Relaxed structures: HfZrIr6B

In HfZrIr6B, every Ir atom was replaced by Co, Ni, Cu or Pt. Each began in the structure of HfZrIr6B, and the atoms and the lattice relaxed within its symmetry.

HfZrNi6B (P4mm), held on the lattice of HfZrIr6B, relaxed in PBE (VASP):
{"group": "P4mm", "cell": {"a": 4.099, "c": 8.002}, "sites": [["B", "1b", 0.5, 0.5, 0.9708], ["Hf", "1a", 0, 0, 0.2647], ["Ni", "1b", 0.5, 0.5, 0.2438], ["Ni", "1b", 0.5, 0.5, 0.7146], ["Ni", "2c", 0, 0.5, 0.0286], ["Ni", "2c", 0, 0.5, 0.5001], ["Zr", "1a", 0, 0, 0.7489]]}
